Relaxed structures: In3GaO6

One point defect at a time was put into In3GaO6: In vacancy (site 1 of 3); In interstitial. The perfect cell has 40 atoms. Its lattice was held, and the atoms relaxed.

A neutral In vacancy (site 1 of 3) in In3GaO6 (R3), 40-atom cell, spin-polarized, relaxed in PBE (Quantum ESPRESSO):
{"group": "R3", "cell": {"a": 10.882, "c": 14.408}, "sites": [["Ga", "3a", 0, 0, 0.6585], ["Ga", "9b", 0.1677, 0.3395, 0.9815], ["In", "3a", 0, 0, 0.1429], ["In", "3a", 0, 0, 0.3612], ["In", "9b", 0.1674, 0.8318, 0.1947], ["In", "9b", 0.168, 0.8301, 0.6912], ["In", "9b", 0.1716, 0.3474, 0.4756], ["O", "9b", 0.0014, 0.1484, 0.7382], ["O", "9b", 0.0195, 0.3497, 0.5825], ["O", "9b", 0.0202, 0.8483, 0.5828], ["O", "9b", 0.0255, 0.6861, 0.0815], ["O", "9b", 0.0274, 0.1884, 0.0788], ["O", "9b", 0.1326, 0.6705, 0.5867], ["O", "9b", 0.1574, 0.1467, 0.2521], ["O", "9b", 0.1592, 0.4747, 0.0798]]}

A neutral In interstitial in In3GaO6 (R3), 40-atom cell, relaxed in PBE (Quantum ESPRESSO):
{"group": "R3", "cell": {"a": 10.882, "c": 14.408}, "sites": [["Ga", "3a", 0, 0, 0.1977], ["Ga", "9b", 0.0015, 0.5018, 0.1456], ["In", "3a", 0, 0, 0.0309], ["In", "3a", 0, 0, 0.3896], ["In", "3a", 0, 0, 0.6287], ["In", "3a", 0, 0, 0.8359], ["In", "9b", 0.001, 0.5013, 0.8572], ["In", "9b", 0.0128, 0.5055, 0.3601], ["In", "9b", 0.1639, 0.8252, 0.9745], ["O", "9b", 0.0112, 0.3398, 0.0925], ["O", "9b", 0.0131, 0.1556, 0.2694], ["O", "9b", 0.0187, 0.8154, 0.079], ["O", "9b", 0.0266, 0.1935, 0.5771], ["O", "9b", 0.028, 0.6907, 0.575], ["O", "9b", 0.1534, 0.6716, 0.0894], ["O", "9b", 0.1663, 0.1386, 0.7432], ["O", "9b", 0.17, 0.0142, 0.9252]]}
